Relaxed structures: BiOCl

In BiOCl, every Cl atom was replaced by Br or I. Each began in the structure of BiOCl, and the atoms and the lattice relaxed within its symmetry.

BiOBr (P4/nmm), relaxed in LDA (GPAW):
{"group": "P4/nmm", "origin": 2, "cell": {"a": 3.878, "c": 7.887}, "sites": [["Bi", "2c", 0.25, 0.25, 0.8427], ["Br", "2c", 0.25, 0.25, 0.3482], ["O", "2a", 0.25, 0.75, 0]]}

BiOI (P4/nmm), relaxed in LDA (GPAW):
{"group": "P4/nmm", "origin": 2, "cell": {"a": 3.941, "c": 8.994}, "sites": [["Bi", "2c", 0.25, 0.25, 0.8648], ["I", "2c", 0.25, 0.25, 0.3355], ["O", "2a", 0.25, 0.75, 0]]}

BiOBr (P4/nmm), held on the lattice of BiOCl, relaxed in LDA (GPAW):
{"group": "P4/nmm", "origin": 2, "cell": {"a": 3.844, "c": 7.17}, "sites": [["Bi", "2c", 0.25, 0.25, 0.8291], ["Br", "2c", 0.25, 0.25, 0.3635], ["O", "2a", 0.25, 0.75, 0]]}
